Relaxed structures: Fe3Co2Ni

In Fe3Co2Ni, every Ni atom was replaced by Mn or Pt. Each began in the structure of Fe3Co2Ni, and the atoms and the lattice relaxed within its symmetry.

Fe3Co2Ni (P-3m1), spin-polarized, relaxed in LDA (VASP):
{"group": "P-3m1", "cell": {"a": 3.908, "c": 4.79}, "sites": [["Co", "2d", "1/3", "2/3", 0.1735], ["Fe", "1a", 0, 0, 0], ["Fe", "2d", "1/3", "2/3", 0.6734], ["Ni", "1b", 0, 0, 0.5]]}

Fe3Co2Ni (P-3m1), spin-polarized, relaxed in rSCAN (VASP):
{"group": "P-3m1", "cell": {"a": 4.008, "c": 4.904}, "sites": [["Co", "2d", "1/3", "2/3", 0.17], ["Fe", "1a", 0, 0, 0], ["Fe", "2d", "1/3", "2/3", 0.6714], ["Ni", "1b", 0, 0, 0.5]]}

Fe3Co2Mn (P-3m1), spin-polarized, relaxed in PBE (GPAW):
{"group": "P-3m1", "cell": {"a": 4.029, "c": 4.93}, "sites": [["Co", "2d", "1/3", "2/3", 0.1668], ["Fe", "1a", 0, 0, 0], ["Fe", "2d", "1/3", "2/3", 0.6659], ["Mn", "1b", 0, 0, 0.5]]}

Fe3Co2Mn (P-3m1), spin-polarized, relaxed in LDA (VASP):
{"group": "P-3m1", "cell": {"a": 3.887, "c": 4.774}, "sites": [["Co", "2d", "1/3", "2/3", 0.1631], ["Fe", "1a", 0, 0, 0], ["Fe", "2d", "1/3", "2/3", 0.6615], ["Mn", "1b", 0, 0, 0.5]]}

Fe3Co2Pt (P-3m1), spin-polarized, relaxed in PBE (GPAW):
{"group": "P-3m1", "cell": {"a": 4.12, "c": 5.127}, "sites": [["Co", "2d", "1/3", "2/3", 0.1777], ["Fe", "1a", 0, 0, 0], ["Fe", "2d", "1/3", "2/3", 0.7018], ["Pt", "1b", 0, 0, 0.5]]}

Fe3Co2Pt (P-3m1), spin-polarized, relaxed in LDA (VASP):
{"group": "P-3m1", "cell": {"a": 3.985, "c": 4.989}, "sites": [["Co", "2d", "1/3", "2/3", 0.2016], ["Fe", "1a", 0, 0, 0], ["Fe", "2d", "1/3", "2/3", 0.7269], ["Pt", "1b", 0, 0, 0.5]]}

Fe3Co2Pt (P-3m1), spin-polarized, relaxed in rSCAN (VASP):
{"group": "P-3m1", "cell": {"a": 4.112, "c": 5.065}, "sites": [["Co", "2d", "1/3", "2/3", 0.1722], ["Fe", "1a", 0, 0, 0], ["Fe", "2d", "1/3", "2/3", 0.6955], ["Pt", "1b", 0, 0, 0.5]]}

Fe3Co2Pt (P-3m1), held on the lattice of Fe3Co2Ni, spin-polarized, relaxed in PBE (GPAW):
{"group": "P-3m1", "cell": {"a": 4.032, "c": 4.944}, "sites": [["Co", "2d", "1/3", "2/3", 0.1842], ["Fe", "1a", 0, 0, 0], ["Fe", "2d", "1/3", "2/3", 0.7054], ["Pt", "1b", 0, 0, 0.5]]}

Fe3Co2Pt (P-3m1), held on the lattice of Fe3Co2Ni, spin-polarized, relaxed in LDA (VASP) (doubtful):
{"group": "P-3m1", "cell": {"a": 3.908, "c": 4.789}, "sites": [["Co", "2d", "1/3", "2/3", 0.2648], ["Fe", "1a", 0, 0, 0], ["Fe", "2d", "1/3", "2/3", 0.7907], ["Pt", "1b", 0, 0, 0.5]]}
